Relaxed structures: Co3Pt2Cu

Biaxial strain was applied to Co3Pt2Cu in the (001) plane. Positive strain is tensile. Indices refer to the conventional cell of the ordered crystal (C2/m). The atoms and the rest of the lattice relaxed, so that the only stress is the imposed one.

Co3Pt2Cu (C2/m), spin-polarized, relaxed in PBEsol (VASP):
{"group": "C2/m", "cell": {"a": 8.409, "b": 2.644, "c": 7.27, "beta": 113.73}, "sites": [["Co", "2c", 0, 0, 0.5], ["Co", "4i", 0.1724, 0.5, 0.3565], ["Cu", "2a", 0, 0, 0], ["Pt", "4i", 0.1641, 0.5, 0.8195]]}

Co3Pt2Cu (C2/m), -0.75% biaxial strain in the (001) plane, spin-polarized, relaxed in r2SCAN (VASP):
{"group": "C2/m", "cell": {"a": 8.395, "b": 2.651, "c": 7.384, "beta": 113.06}, "sites": [["Co", "2c", 0, 0, 0.5], ["Co", "4i", 0.1726, 0.5, 0.3586], ["Cu", "2a", 0, 0, 0], ["Pt", "4i", 0.1643, 0.5, 0.8198]]}

Co3Pt2Cu (C2/m), -0.75% biaxial strain in the (001) plane, spin-polarized, relaxed in PBEsol (VASP):
{"group": "C2/m", "cell": {"a": 8.346, "b": 2.624, "c": 7.323, "beta": 113.66}, "sites": [["Co", "2c", 0, 0, 0.5], ["Co", "4i", 0.1728, 0.5, 0.3568], ["Cu", "2a", 0, 0, 0], ["Pt", "4i", 0.164, 0.5, 0.8195]]}

Co3Pt2Cu (C2/m), -1.5% biaxial strain in the (001) plane, spin-polarized, relaxed in r2SCAN (VASP):
{"group": "C2/m", "cell": {"a": 8.332, "b": 2.631, "c": 7.443, "beta": 112.98}, "sites": [["Co", "2c", 0, 0, 0.5], ["Co", "4i", 0.1731, 0.5, 0.3591], ["Cu", "2a", 0, 0, 0], ["Pt", "4i", 0.1641, 0.5, 0.8198]]}

Co3Pt2Cu (C2/m), -1.5% biaxial strain in the (001) plane, spin-polarized, relaxed in PBEsol (VASP):
{"group": "C2/m", "cell": {"a": 8.283, "b": 2.604, "c": 7.378, "beta": 113.57}, "sites": [["Co", "2c", 0, 0, 0.5], ["Co", "4i", 0.1733, 0.5, 0.357], ["Cu", "2a", 0, 0, 0], ["Pt", "4i", 0.1637, 0.5, 0.8195]]}

Co3Pt2Cu (C2/m), -2.25% biaxial strain in the (001) plane, spin-polarized, relaxed in r2SCAN (VASP):
{"group": "C2/m", "cell": {"a": 8.268, "b": 2.611, "c": 7.504, "beta": 112.88}, "sites": [["Co", "2c", 0, 0, 0.5], ["Co", "4i", 0.1736, 0.5, 0.3596], ["Cu", "2a", 0, 0, 0], ["Pt", "4i", 0.1638, 0.5, 0.8197]]}

Co3Pt2Cu (C2/m), -2.25% biaxial strain in the (001) plane, spin-polarized, relaxed in PBEsol (VASP):
{"group": "C2/m", "cell": {"a": 8.22, "b": 2.584, "c": 7.435, "beta": 113.48}, "sites": [["Co", "2c", 0, 0, 0.5], ["Co", "4i", 0.1738, 0.5, 0.3573], ["Cu", "2a", 0, 0, 0], ["Pt", "4i", 0.1634, 0.5, 0.8194]]}

Co3Pt2Cu (C2/m), -2.25% biaxial strain in the (001) plane, other dimensions held, spin-polarized, relaxed in r2SCAN (VASP):
{"group": "C2/m", "cell": {"a": 8.269, "b": 2.611, "c": 7.3, "beta": 112.63}, "sites": [["Co", "2c", 0, 0, 0.5], ["Co", "4i", 0.1722, 0.5, 0.3583], ["Cu", "2a", 0, 0, 0], ["Pt", "4i", 0.1643, 0.5, 0.8198]]}

Co3Pt2Cu (C2/m), -2.25% biaxial strain in the (001) plane, other dimensions held, spin-polarized, relaxed in PBEsol (VASP):
{"group": "C2/m", "cell": {"a": 8.22, "b": 2.584, "c": 7.244, "beta": 113.26}, "sites": [["Co", "2c", 0, 0, 0.5], ["Co", "4i", 0.1722, 0.5, 0.3563], ["Cu", "2a", 0, 0, 0], ["Pt", "4i", 0.1639, 0.5, 0.8196]]}
